Relaxed structures: CuAlSn2O6

Hydrostatic pressure was applied to CuAlSn2O6. The atoms and the lattice relaxed at each pressure.

CuAlSn2O6 (R3), relaxed in BLYP (VASP):
{"group": "R3", "cell": {"a": 5.382, "c": 14.022}, "sites": [["Al", "3a", 0, 0, 0.6454], ["Cu", "3a", 0, 0, 0.3895], ["O", "9b", 0.0286, 0.7324, 0.7434], ["O", "9b", 0.0323, 0.3435, 0.2433], ["Sn", "3a", 0, 0, 0.15], ["Sn", "3a", 0, 0, 0.855]]}

CuAlSn2O6 (R3), relaxed in OFR2 (VASP):
{"group": "R3", "cell": {"a": 5.268, "c": 13.63}, "sites": [["Al", "3a", 0, 0, 0.3543], ["Cu", "3a", 0, 0, 0.6076], ["O", "9b", 0.007, 0.3651, 0.0902], ["O", "9b", 0.0646, 0.6951, 0.9243], ["Sn", "3a", 0, 0, 0.1441], ["Sn", "3a", 0, 0, 0.8506]]}

CuAlSn2O6 (R3), relaxed in HSEsol (our DFT code):
{"group": "R3", "cell": {"a": 5.211, "c": 13.503}, "sites": [["Al", "3a", 0, 0, 0.3539], ["Cu", "3a", 0, 0, 0.6063], ["O", "9b", 0.0075, 0.3637, 0.0914], ["O", "9b", 0.0703, 0.7031, 0.9235], ["Sn", "3a", 0, 0, 0.1454], ["Sn", "3a", 0, 0, 0.8498]]}

CuAlSn2O6 (R3), relaxed in HSE06 (our DFT code):
{"group": "R3", "cell": {"a": 5.249, "c": 13.626}, "sites": [["Al", "3a", 0, 0, 0.646], ["Cu", "3a", 0, 0, 0.3937], ["O", "9b", 0.0304, 0.3418, 0.2418], ["O", "9b", 0.0335, 0.6279, 0.4101], ["Sn", "3a", 0, 0, 0.1505], ["Sn", "3a", 0, 0, 0.8542]]}

CuAlSn2O6 (R3), relaxed in LDA (CP2K):
{"group": "R3", "cell": {"a": 5.215, "c": 13.487}, "sites": [["Al", "3a", 0, 0, 0.3542], ["Cu", "3a", 0, 0, 0.61], ["O", "9b", 0.0047, 0.3619, 0.0898], ["O", "9b", 0.0636, 0.6942, 0.9238], ["Sn", "3a", 0, 0, 0.1433], ["Sn", "3a", 0, 0, 0.8516]]}

CuAlSn2O6 (R3), at 4 GPa, relaxed in r2SCAN (our DFT code):
{"group": "R3", "cell": {"a": 5.23, "c": 13.48}, "sites": [["Al", "3a", 0, 0, 0.3539], ["Cu", "3a", 0, 0, 0.6079], ["O", "9b", 0.0076, 0.3655, 0.0905], ["O", "9b", 0.0678, 0.6997, 0.9241], ["Sn", "3a", 0, 0, 0.144], ["Sn", "3a", 0, 0, 0.8502]]}

CuAlSn2O6 (R3), at 4 GPa, relaxed in PBEsol (our DFT code):
{"group": "R3", "cell": {"a": 5.235, "c": 13.485}, "sites": [["Al", "3a", 0, 0, 0.6458], ["Cu", "3a", 0, 0, 0.392], ["O", "9b", 0.0273, 0.7302, 0.7421], ["O", "9b", 0.0318, 0.3393, 0.2434], ["Sn", "3a", 0, 0, 0.149], ["Sn", "3a", 0, 0, 0.8567]]}

CuAlSn2O6 (R3), at 4 GPa, relaxed in HSEsol (our DFT code):
{"group": "R3", "cell": {"a": 5.184, "c": 13.369}, "sites": [["Al", "3a", 0, 0, 0.6462], ["Cu", "3a", 0, 0, 0.3931], ["O", "9b", 0.0309, 0.3403, 0.2424], ["O", "9b", 0.034, 0.631, 0.4094], ["Sn", "3a", 0, 0, 0.1499], ["Sn", "3a", 0, 0, 0.8555]]}

CuAlSn2O6 (R3), at 4 GPa, relaxed in HSE06 (our DFT code):
{"group": "R3", "cell": {"a": 5.22, "c": 13.485}, "sites": [["Al", "3a", 0, 0, 0.6462], ["Cu", "3a", 0, 0, 0.3932], ["O", "9b", 0.0309, 0.3413, 0.2422], ["O", "9b", 0.0336, 0.6287, 0.4096], ["Sn", "3a", 0, 0, 0.1502], ["Sn", "3a", 0, 0, 0.855]]}

CuAlSn2O6 (R3), at 4 GPa, relaxed in LDA (CP2K):
{"group": "R3", "cell": {"a": 5.186, "c": 13.342}, "sites": [["Al", "3a", 0, 0, 0.3541], ["Cu", "3a", 0, 0, 0.6099], ["O", "9b", 0.0041, 0.3625, 0.0896], ["O", "9b", 0.0636, 0.6943, 0.9243], ["Sn", "3a", 0, 0, 0.1425], ["Sn", "3a", 0, 0, 0.8519]]}

CuAlSn2O6 (R3), at 8 GPa, relaxed in r2SCAN (our DFT code):
{"group": "R3", "cell": {"a": 5.204, "c": 13.349}, "sites": [["Al", "3a", 0, 0, 0.6461], ["Cu", "3a", 0, 0, 0.3921], ["O", "9b", 0.0327, 0.7341, 0.7421], ["O", "9b", 0.0327, 0.3405, 0.243], ["Sn", "3a", 0, 0, 0.1495], ["Sn", "3a", 0, 0, 0.8568]]}

CuAlSn2O6 (R3), at 8 GPa, relaxed in PBEsol (our DFT code):
{"group": "R3", "cell": {"a": 5.208, "c": 13.342}, "sites": [["Al", "3a", 0, 0, 0.3542], ["Cu", "3a", 0, 0, 0.608], ["O", "9b", 0.0054, 0.3658, 0.0897], ["O", "9b", 0.0633, 0.6938, 0.925], ["Sn", "3a", 0, 0, 0.1424], ["Sn", "3a", 0, 0, 0.8514]]}

CuAlSn2O6 (R3), at 8 GPa, relaxed in HSEsol (our DFT code):
{"group": "R3", "cell": {"a": 5.16, "c": 13.244}, "sites": [["Al", "3a", 0, 0, 0.3538], ["Cu", "3a", 0, 0, 0.607], ["O", "9b", 0.0065, 0.3648, 0.0907], ["O", "9b", 0.0691, 0.7016, 0.9243], ["Sn", "3a", 0, 0, 0.1438], ["Sn", "3a", 0, 0, 0.8504]]}

CuAlSn2O6 (R3), at 8 GPa, relaxed in HSE06 (our DFT code):
{"group": "R3", "cell": {"a": 5.194, "c": 13.355}, "sites": [["Al", "3a", 0, 0, 0.6463], ["Cu", "3a", 0, 0, 0.393], ["O", "9b", 0.0315, 0.3409, 0.2425], ["O", "9b", 0.0338, 0.6295, 0.4092], ["Sn", "3a", 0, 0, 0.1499], ["Sn", "3a", 0, 0, 0.8558]]}

CuAlSn2O6 (R3), at 8 GPa, relaxed in LDA (CP2K):
{"group": "R3", "cell": {"a": 5.159, "c": 13.21}, "sites": [["Al", "3a", 0, 0, 0.6459], ["Cu", "3a", 0, 0, 0.3904], ["O", "9b", 0.0277, 0.7301, 0.7419], ["O", "9b", 0.0297, 0.3371, 0.244], ["Sn", "3a", 0, 0, 0.1479], ["Sn", "3a", 0, 0, 0.8581]]}

CuAlSn2O6 (R3), at 16 GPa, relaxed in r2SCAN (our DFT code):
{"group": "R3", "cell": {"a": 5.159, "c": 13.113}, "sites": [["Al", "3a", 0, 0, 0.3539], ["Cu", "3a", 0, 0, 0.6077], ["O", "9b", 0.0064, 0.367, 0.0899], ["O", "9b", 0.0668, 0.6986, 0.9252], ["Sn", "3a", 0, 0, 0.1418], ["Sn", "3a", 0, 0, 0.8512]]}

CuAlSn2O6 (R3), at 16 GPa, relaxed in PBEsol (our DFT code):
{"group": "R3", "cell": {"a": 5.162, "c": 13.085}, "sites": [["Al", "3a", 0, 0, 0.3544], ["Cu", "3a", 0, 0, 0.6075], ["O", "9b", 0.0043, 0.3668, 0.0893], ["O", "9b", 0.0629, 0.6933, 0.9257], ["Sn", "3a", 0, 0, 0.1409], ["Sn", "3a", 0, 0, 0.8522]]}

CuAlSn2O6 (R3), at 16 GPa, relaxed in BLYP (VASP):
{"group": "R3", "cell": {"a": 5.256, "c": 13.411}, "sites": [["Al", "3a", 0, 0, 0.3537], ["Cu", "3a", 0, 0, 0.6105], ["O", "9b", 0.008, 0.3687, 0.0892], ["O", "9b", 0.0652, 0.6952, 0.9251], ["Sn", "3a", 0, 0, 0.1413], ["Sn", "3a", 0, 0, 0.8514]]}

CuAlSn2O6 (R3), at 16 GPa, relaxed in OFR2 (VASP):
{"group": "R3", "cell": {"a": 5.167, "c": 13.086}, "sites": [["Al", "3a", 0, 0, 0.3543], ["Cu", "3a", 0, 0, 0.6076], ["O", "9b", 0.0048, 0.3674, 0.0893], ["O", "9b", 0.0637, 0.6941, 0.9258], ["Sn", "3a", 0, 0, 0.1407], ["Sn", "3a", 0, 0, 0.8522]]}

CuAlSn2O6 (R3), at 16 GPa, relaxed in HSEsol (our DFT code):
{"group": "R3", "cell": {"a": 5.119, "c": 13.019}, "sites": [["Al", "3a", 0, 0, 0.6461], ["Cu", "3a", 0, 0, 0.393], ["O", "9b", 0.0324, 0.3391, 0.2431], ["O", "9b", 0.0336, 0.7348, 0.7416], ["Sn", "3a", 0, 0, 0.1489], ["Sn", "3a", 0, 0, 0.8577]]}

CuAlSn2O6 (R3), at 16 GPa, relaxed in HSE06 (our DFT code):
{"group": "R3", "cell": {"a": 5.149, "c": 13.121}, "sites": [["Al", "3a", 0, 0, 0.6462], ["Cu", "3a", 0, 0, 0.393], ["O", "9b", 0.0326, 0.3401, 0.243], ["O", "9b", 0.034, 0.6309, 0.4084], ["Sn", "3a", 0, 0, 0.1493], ["Sn", "3a", 0, 0, 0.8573]]}

CuAlSn2O6 (R3), at 16 GPa, relaxed in LDA (CP2K):
{"group": "R3", "cell": {"a": 5.112, "c": 12.971}, "sites": [["Al", "3a", 0, 0, 0.6457], ["Cu", "3a", 0, 0, 0.3914], ["O", "9b", 0.0278, 0.7299, 0.7412], ["O", "9b", 0.0305, 0.3362, 0.2443], ["Sn", "3a", 0, 0, 0.1473], ["Sn", "3a", 0, 0, 0.8593]]}
